Relaxed structures: Ga2PAs

In Ga2PAs, one Ga atom in 18 (site 1 of 6) was replaced by Ge, Cd or In. All runs used one cell of 36 atoms, in which the atoms and the lattice relaxed.

Ge substituting for Ga (site 1 of 6) in Ga2PAs (P3m1), 1 in 18, spin-polarized, relaxed in PBEsol (VASP):
{"group": "P31m", "cell": {"a": 6.784, "c": 19.413}, "sites": [["As", "1a", 0, 0, 0.7064], ["As", "2b", "1/3", "2/3", 0.7079], ["As", "3c", 0, 0.334, 0.5366], ["As", "3c", 0, 0.3384, 0.8822], ["Ga", "1a", 0, 0, 0.1696], ["Ga", "1a", 0, 0, 0.4922], ["Ga", "2b", "1/3", "2/3", 0.1699], ["Ga", "2b", "1/3", "2/3", 0.4915], ["Ga", "2b", "1/3", "2/3", 0.8342], ["Ga", "3c", 0, 0.3331, 0.3309], ["Ga", "3c", 0, 0.3341, 0.0098], ["Ga", "3c", 0, 0.3352, 0.6625], ["Ge", "1a", 0, 0, 0.8362], ["P", "1a", 0, 0, 0.047], ["P", "1a", 0, 0, 0.3705], ["P", "2b", "1/3", "2/3", 0.0476], ["P", "2b", "1/3", "2/3", 0.3701], ["P", "3c", 0, 0.3332, 0.2086]]}

Cd substituting for Ga (site 1 of 6) in Ga2PAs (P3m1), 1 in 18, relaxed in PBEsol (VASP):
{"group": "P31m", "cell": {"a": 6.772, "c": 19.528}, "sites": [["As", "1a", 0, 0, 0.7022], ["As", "2b", "1/3", "2/3", 0.7091], ["As", "3c", 0, 0.3364, 0.536], ["As", "3c", 0, 0.3475, 0.8842], ["Cd", "1a", 0, 0, 0.8325], ["Ga", "1a", 0, 0, 0.1681], ["Ga", "1a", 0, 0, 0.4929], ["Ga", "2b", "1/3", "2/3", 0.171], ["Ga", "2b", "1/3", "2/3", 0.49], ["Ga", "2b", "1/3", "2/3", 0.8352], ["Ga", "3c", 0, 0.3318, 0.3307], ["Ga", "3c", 0, 0.3349, 0.6615], ["Ga", "3c", 0, 0.3377, 0.0093], ["P", "1a", 0, 0, 0.0463], ["P", "1a", 0, 0, 0.3715], ["P", "2b", "1/3", "2/3", 0.0499], ["P", "2b", "1/3", "2/3", 0.3694], ["P", "3c", 0, 0.3318, 0.2095]]}

In substituting for Ga (site 1 of 6) in Ga2PAs (P3m1), 1 in 18, relaxed in PBEsol (VASP):
{"group": "P31m", "cell": {"a": 6.798, "c": 19.447}, "sites": [["As", "1a", 0, 0, 0.7012], ["As", "2b", "1/3", "2/3", 0.7088], ["As", "3c", 0, 0.3355, 0.5361], ["As", "3c", 0, 0.3507, 0.8831], ["Ga", "1a", 0, 0, 0.1686], ["Ga", "1a", 0, 0, 0.4931], ["Ga", "2b", "1/3", "2/3", 0.1706], ["Ga", "2b", "1/3", "2/3", 0.491], ["Ga", "2b", "1/3", "2/3", 0.8355], ["Ga", "3c", 0, 0.3322, 0.331], ["Ga", "3c", 0, 0.3362, 0.0092], ["Ga", "3c", 0, 0.3372, 0.6622], ["In", "1a", 0, 0, 0.8346], ["P", "1a", 0, 0, 0.0462], ["P", "1a", 0, 0, 0.3712], ["P", "2b", "1/3", "2/3", 0.0489], ["P", "2b", "1/3", "2/3", 0.3696], ["P", "3c", 0, 0.3323, 0.2091]]}
